Crystal record: SrAs2S6 (P-31m)

SrAs2S6 was modelled from SrBi2O6 (P-31m) by replacing O by S, then replacing Bi by As.

How was it computed?
The geometry is from HSE06 (VASP, 450 eV cutoff) under symmetry constraints. Values from r2SCAN (VASP), the machine-learned potential PET-OMAD-S and TM (VASP) follow a separate relaxation.

Computing times, on virtual CPUs of a shared Intel Xeon server
Method | k-points | One run
HSE06 (VASP) | 3×3×3 | 12 min on 8 CPUs
r2SCAN (VASP) | 5×5×5 | 2.7 min on 1 CPU
TM (VASP) | 5×5×5 | 2.2 min on 2 CPUs
HSE12 (VASP) | 3×3×3 | 6.7 min on 6 CPUs
PET-OMAD-S | n/a | under 1 s on 1 CPU
One run is the wall time to compute the 9-atom cell from scratch, at fixed geometry with those k-points, plus any analysis of its bands, orbitals and charges, which differs between methods. Semilocal runs correct the energies, forces and stresses of HSE06 (VASP) and HSE12 (VASP) for a coarse k-mesh, and a single run's time leaves them out.

The formation energy's elemental references include the S8 molecule. TM is Tao and Mo's meta-GGA, which comes from an expansion of the density matrix. TM typically makes a semiconductor's gap 1.0 eV too narrow. The HSE06 k-mesh is coarse, which can put its gap about 0.05 eV off.

Where are the atoms?
data_SrAs2S6
_symmetry_space_group_name_H-M 'P-31m'
_symmetry_Int_Tables_number 162
_cell_length_a 6.058
_cell_length_b 6.058
_cell_length_c 6.616
_cell_angle_alpha 90
_cell_angle_beta 90
_cell_angle_gamma 120
loop_
_atom_site_label
_atom_site_fract_x
_atom_site_fract_y
_atom_site_fract_z
S1 0 0.3796 0.2929
Sr1 0 0 0
As1 0.3333 0.6667 0.5

Sr has 6 S at 3.01 Å; As has 6 S at 2.34 Å.

What does the calculation predict?
Property | HSE06 | r2SCAN | PET-OMAD-S | TM
Band gap (eV) | 1.16 | 0.46 | n/a | 0.37
Formation energy (eV/atom) | −0.302 | −0.394 | −0.345 | −0.420
Volume per atom (Å³) | 23.36 | 23.60 | 23.09 | 23.18
Bulk modulus (GPa) | n/a | n/a | 49 | n/a
Harmonic-mean electron mass (m_e) | n/a | 0.484 | n/a | 0.463

In HSE06 the gap is indirect; the conduction edge is mainly S p and As s. Local-orbital WC in the program SIESTA disagrees on the band gap, giving 0.00 eV.

What is known of its stability?
At 0 K, PET-OMAD-S finds a vibration that is very soft or unstable.